Relaxed structures: Ti2TaNb3

Films of Ti2TaNb3 with (010) faces were cut to different thicknesses. Each has the bulk's composition, and bare surfaces. Indices refer to the conventional cell of the ordered crystal (P-1). The in-plane lattice was held at the bulk's, and all atoms relaxed.

The (010) surface of Ti2TaNb3 (P-1), 5.3 Å film, relaxed in r2SCAN:
12
Lattice="7.3248 0.0169 0 -0.6474 5.3508 0 0 0 17.0457" pbc="T T F"
Ti 3.378 1.465 6.603
Ti 0.578 4.808 6.645
Ta 5.76 2.987 6.767
Nb 3.307 4.159 7.747
Nb 6.129 0.494 7.864
Nb 1.016 2.304 7.873
Nb 1.891 0.046 9.173
Nb 4.104 1.873 9.182
Nb 6.278 3.558 9.299
Ta 3.825 4.731 10.279
Ti 6.854 0.902 10.442
Ti 1.683 2.893 10.401

The (010) surface of Ti2TaNb3 (P-1), 5.3 Å film, relaxed in PBEsol:
12
Lattice="7.264 -0.0001 0 -0.6543 5.3088 0 0 0 17.0457" pbc="T T F"
Ti 3.369 1.402 6.647
Ti 0.525 4.727 6.686
Ta 5.652 2.974 6.754
Nb 3.261 4.107 7.788
Nb 6.077 0.491 7.856
Nb 1.027 2.278 7.898
Nb 1.851 0.046 9.148
Nb 4.065 1.833 9.19
Nb 6.226 3.525 9.258
Ta 3.836 4.659 10.292
Ti 6.773 0.922 10.399
Ti 1.698 2.906 10.36

The (010) surface of Ti2TaNb3 (P-1), 16.0 Å film, relaxed in r2SCAN:
36
Lattice="7.3248 0.0169 0 -0.6474 5.3508 0 0 0 27.73" pbc="T T F"
Ti 3.32 1.289 6.617
Ti 0.554 4.623 6.608
Ta 5.548 3.055 6.712
Nb 6.129 0.522 7.741
Nb 1.015 2.232 7.813
Nb 3.252 4.111 7.782
Nb 1.849 0.007 9.111
Nb 4.081 1.8 9.117
Nb 6.262 3.6 9.155
Ti 7.006 1.223 10.489
Ti 1.903 3.006 10.508
Ta 4.113 4.804 10.529
Ti 2.448 0.493 11.805
Ti 4.665 2.273 11.821
Ta -0.437 4.058 11.798
Nb 0.266 1.711 13.197
Nb 2.494 3.474 13.204
Nb 4.729 5.264 13.212
Nb 3.321 1.226 14.526
Nb 5.549 2.99 14.533
Nb 0.438 4.786 14.518
Ta 6.252 0.642 15.932
Ti 1.15 2.427 15.909
Ti 3.367 4.207 15.925
Ti 3.912 1.694 17.222
Ti 6.134 3.494 17.241
Ta 1.054 5.247 17.201
Nb 6.878 1.117 18.575
Nb 1.734 2.9 18.613
Nb 3.966 4.693 18.619
Nb 2.563 0.589 19.948
Nb 4.8 2.468 19.917
Nb -0.314 4.178 19.989
Ta 0.267 1.645 21.018
Ti 5.261 0.077 21.122
Ti 2.495 3.411 21.113

The (010) surface of Ti2TaNb3 (P-1), 16.0 Å film, relaxed in PBEsol:
36
Lattice="7.264 -0.0001 0 -0.6543 5.3088 0 0 0 27.73" pbc="T T F"
Ti 3.324 1.265 6.714
Ti 0.495 4.635 6.706
Ta 5.509 3.02 6.775
Nb 6.089 0.523 7.838
Nb 1.018 2.24 7.878
Nb 3.229 4.081 7.871
Nb 1.825 0.006 9.176
Nb 4.039 1.783 9.185
Nb 6.205 3.555 9.219
Ti 6.938 1.193 10.539
Ti 1.874 2.971 10.551
Ta 4.056 4.749 10.571
Ti 2.432 0.495 11.837
Ti 4.63 2.259 11.847
Ta -0.419 4.038 11.832
Nb 0.273 1.699 13.198
Nb 2.474 3.449 13.202
Nb 4.681 5.218 13.214
Nb 3.282 1.2 14.528
Nb 5.483 2.95 14.532
Nb 0.421 4.739 14.516
Ta 6.175 0.611 15.898
Ti 1.126 2.389 15.883
Ti 3.324 4.154 15.893
Ti 3.882 1.677 17.179
Ti 6.082 3.456 17.191
Ta 1.045 5.208 17.16
Nb 6.815 1.093 18.511
Nb 1.717 2.866 18.545
Nb 3.931 4.643 18.554
Nb 2.527 0.567 19.859
Nb 4.738 2.408 19.852
Nb -0.333 4.125 19.892
Ti 5.261 0.013 21.024
Ta 0.247 1.629 20.955
Ti 2.432 3.383 21.016
